Relaxed structures: Mo4Cu3

A uniaxial stress strained Mo4Cu3 along [001]. Positive strain is tensile. Indices refer to the conventional cell of the ordered crystal (Fmmm). On the tetragonal axes of the simpler crystal in which Mo and Cu aren't told apart, [001] is of the type <110>. The atoms and the rest of the lattice relaxed, so that the only stress is the imposed one.

Mo4Cu3 (Fmmm), +1.2% uniaxial strain along [001], relaxed in r2SCAN:
{"group": "Fmmm", "cell": {"a": 3.349, "b": 3.919, "c": 29.801}, "sites": [["Cu", "4a", 0, 0, 0], ["Cu", "8i", 0, 0, 0.1409], ["Mo", "8i", 0, 0, 0.2891], ["Mo", "8i", 0, 0, 0.4296]]}

Mo4Cu3 (Fmmm), +1.2% uniaxial strain along [001], relaxed in PBEsol:
{"group": "Fmmm", "cell": {"a": 3.373, "b": 3.869, "c": 29.435}, "sites": [["Cu", "4a", 0, 0, 0], ["Cu", "8i", 0, 0, 0.1408], ["Mo", "8i", 0, 0, 0.2893], ["Mo", "8i", 0, 0, 0.4296]]}

Mo4Cu3 (Fmmm), +2.4% uniaxial strain along [001], relaxed in r2SCAN:
{"group": "Fmmm", "cell": {"a": 3.311, "b": 3.935, "c": 30.155}, "sites": [["Cu", "4a", 0, 0, 0], ["Cu", "8i", 0, 0, 0.141], ["Mo", "8i", 0, 0, 0.2889], ["Mo", "8i", 0, 0, 0.4295]]}

Mo4Cu3 (Fmmm), +2.4% uniaxial strain along [001], relaxed in PBEsol:
{"group": "Fmmm", "cell": {"a": 3.323, "b": 3.897, "c": 29.784}, "sites": [["Cu", "4a", 0, 0, 0], ["Cu", "8i", 0, 0, 0.141], ["Mo", "8i", 0, 0, 0.289], ["Mo", "8i", 0, 0, 0.4296]]}

Mo4Cu3 (Fmmm), +3.6% uniaxial strain along [001], relaxed in r2SCAN:
{"group": "Fmmm", "cell": {"a": 3.275, "b": 3.948, "c": 30.508}, "sites": [["Cu", "4a", 0, 0, 0], ["Cu", "8i", 0, 0, 0.1412], ["Mo", "8i", 0, 0, 0.2887], ["Mo", "8i", 0, 0, 0.4295]]}

Mo4Cu3 (Fmmm), +3.6% uniaxial strain along [001], relaxed in PBEsol:
{"group": "Fmmm", "cell": {"a": 3.279, "b": 3.919, "c": 30.133}, "sites": [["Cu", "4a", 0, 0, 0], ["Cu", "8i", 0, 0, 0.1411], ["Mo", "8i", 0, 0, 0.2888], ["Mo", "8i", 0, 0, 0.4295]]}

Mo4Cu3 (Fmmm), +3.6% uniaxial strain along [001], other dimensions held, relaxed in r2SCAN:
{"group": "Fmmm", "cell": {"a": 3.392, "b": 3.899, "c": 30.508}, "sites": [["Cu", "4a", 0, 0, 0], ["Cu", "8i", 0, 0, 0.141], ["Mo", "8i", 0, 0, 0.289], ["Mo", "8i", 0, 0, 0.4295]]}

Mo4Cu3 (Fmmm), +3.6% uniaxial strain along [001], other dimensions held, relaxed in PBEsol:
{"group": "Fmmm", "cell": {"a": 3.43, "b": 3.835, "c": 30.133}, "sites": [["Cu", "4a", 0, 0, 0], ["Cu", "8i", 0, 0, 0.1409], ["Mo", "8i", 0, 0, 0.2892], ["Mo", "8i", 0, 0, 0.4296]]}
